Crystal record: Au2GeBi2 (P-1)

The starting structure is a calculated one from the Alexandria database (agm005828677).

We optimised the atoms and lattice with plane-wave PBEsol, keeping the symmetry. For comparison we relaxed it with the machine-learned potential SevenNet-l3i5 and r2SCAN.

Computing times, on virtual CPUs of a shared AMD EPYC server
Method | k-points | One run
PBEsol | 8×5×4 | 2.1 min on 1 CPU
r2SCAN | 8×5×4 | 64 s on 2 CPUs
HSE06 | 8×5×4 | 1.7 min on 8 CPUs
SevenNet-l3i5 | n/a | under 1 s on 1 CPU
One run is the wall time to compute the 10-atom cell from scratch, at fixed geometry with those k-points, plus any analysis of its bands, orbitals and charges, which differs between methods.

PBEsol: This metal's shear constants change too much with the k-mesh or smearing to give. The density of states is a broadened average over interpolated bands, and can be 20% or more from the value at the Fermi level itself.

The crystal is triclinic (P-1). Its primitive cell in POSCAR format:
Au2GeBi2
1.0
4.2301 0.0371 -0.0014
1.8932 6.019 -0.0646
1.9958 0.2209 9.0317
Ge Au Bi
2 4 4
Direct
0.3235 0.9587 0.8714
0.6765 0.0413 0.1286
0.0892 0.2867 0.0705
0.9108 0.7133 0.9295
0.3146 0.1469 0.6135
0.6854 0.8531 0.3865
0.1552 0.6916 0.5932
0.8448 0.3084 0.4068
0.3418 0.6171 0.1889
0.6582 0.3829 0.8111

Property | Method and value
Formation energy (eV/atom) | PBEsol gives −0.003, SevenNet-l3i5 gives 0.011, r2SCAN gives 0.093
Volume per atom (Å³) | PBEsol gives 22.94, SevenNet-l3i5 gives 24.74, r2SCAN gives 24.27
Bulk modulus (GPa) | PBEsol gives 67, SevenNet-l3i5 gives 55, r2SCAN gives 55
Density of states at E_F (states/eV per atom) | PBEsol gives 0.41, r2SCAN gives 0.42
Highest phonon at Γ (cm⁻¹) | PBEsol gives 169, SevenNet-l3i5 gives 169, r2SCAN gives 174

It has no band gap in PBEsol. It has none in HSE06 either.

At 0 K, PBEsol finds no imaginary vibration at the zone centre, though SevenNet-l3i5 finds a vibration that is very soft or unstable.